Relaxed structures: Ti2GeSi3

In Ti2GeSi3, one Si atom in 12 (next to 3 Ge, 6 Si and 5 Ti) was replaced by Al, Ni or Ga. All runs used one cell of 24 atoms, in which the atoms and the lattice relaxed.

Ti2GeSi3 (C222), relaxed in PBEsol:
{"group": "C222", "cell": {"a": 8.271, "b": 8.564, "c": 4.815}, "sites": [["Ge", "4e", 0.1674, 0, 0], ["Si", "4f", 0.1607, 0.5, 0.5], ["Si", "8l", 0.0853, 0.2529, 0.2544], ["Ti", "2b", 0, 0.5, 0], ["Ti", "2d", 0, 0, 0.5], ["Ti", "4k", 0.25, 0.25, 0.7471]]}

Al substituting for Si (next to 3 Ge, 6 Si and 5 Ti) in Ti2GeSi3 (C222), 1 in 12, relaxed in PBEsol:
24
Lattice="4.1465 -4.294 4.8313 4.1478 4.3027 4.838 -4.1453 4.3015 4.8369" pbc="T T T"
Si -0.716 2.158 3.604
Ti 2.047 2.142 3.651
Ge 1.374 -0.022 4.85
Ti 4.143 0.011 4.837
Ti 0.022 4.244 4.808
Ge 2.77 4.298 4.84
Ti 2.133 -2.145 6.054
Si 4.852 -2.117 6.066
Si 3.444 2.13 6.065
Si 0.698 2.179 6.066
Si 5.518 -0.009 7.247
Si 1.313 4.332 7.237
Si 2.828 0.007 7.255
Ti 0.02 0.064 7.28
Si -1.344 4.286 7.264
Ti 4.146 4.299 7.251
Si -0.712 2.195 8.446
Ti 2.049 2.168 8.412
Si 0.681 6.45 8.411
Si 4.824 2.111 8.47
Ge 1.428 0.027 9.677
Ge 2.745 4.314 9.669
Al 3.459 2.141 10.886
Ti 2.065 6.455 10.897

Ni substituting for Si (next to 3 Ge, 6 Si and 5 Ti) in Ti2GeSi3 (C222), 1 in 12, relaxed in PBEsol:
24
Lattice="4.1279 -4.292 4.799 4.1228 4.3066 4.8163 -4.1294 4.3115 4.8176" pbc="T T T"
Ti 0.01 0.008 2.4
Si -0.722 2.151 3.582
Ti 2.056 2.163 3.614
Ge 1.385 0.016 4.818
Ti 4.132 0.008 4.815
Ge -2.738 4.285 4.793
Ti -0.01 4.254 4.808
Ti 2.074 -2.139 6.015
Si 5.021 -2.117 6.021
Si 3.446 2.135 6.039
Ti -2.063 2.164 6.035
Si 0.685 2.188 6.04
Si 2.807 0 7.215
Si 5.452 0.035 7.236
Ti -0.016 0.071 7.22
Si 1.329 4.307 7.219
Si -1.314 4.369 7.155
Si 0.588 6.406 8.262
Si -0.727 2.229 8.402
Ti 2.063 2.163 8.395
Si 4.743 2.163 8.517
Ge 6.877 0.029 9.617
Ge 2.743 4.267 9.698
Ni 3.391 2.136 10.836

Ga substituting for Si (next to 3 Ge, 6 Si and 5 Ti) in Ti2GeSi3 (C222), 1 in 12, relaxed in PBEsol:
24
Lattice="4.1487 -4.2914 4.834 4.1488 4.2947 4.8369 -4.1484 4.2946 4.8366" pbc="T T T"
Ti 2.053 2.142 3.644
Si -0.712 2.161 3.602
Ge 1.379 -0.015 4.846
Ti 4.145 0.004 4.838
Ti 0.014 4.252 4.815
Ge 2.765 4.292 4.838
Ti 2.118 -2.145 6.057
Si 4.846 -2.118 6.068
Si 3.446 2.125 6.065
Si 0.696 2.173 6.066
Si 5.507 -0.008 7.248
Si 1.319 4.313 7.243
Ti 0.012 0.046 7.273
Si 2.823 0.002 7.257
Si -1.346 4.277 7.269
Ti 4.148 4.294 7.251
Si -0.709 2.183 8.447
Ti 2.055 2.156 8.418
Si 0.693 6.432 8.428
Si 4.839 2.111 8.454
Ge 1.416 0.017 9.679
Ge 2.743 4.307 9.661
Ga 3.466 2.131 10.891
Ti 2.072 6.443 10.896
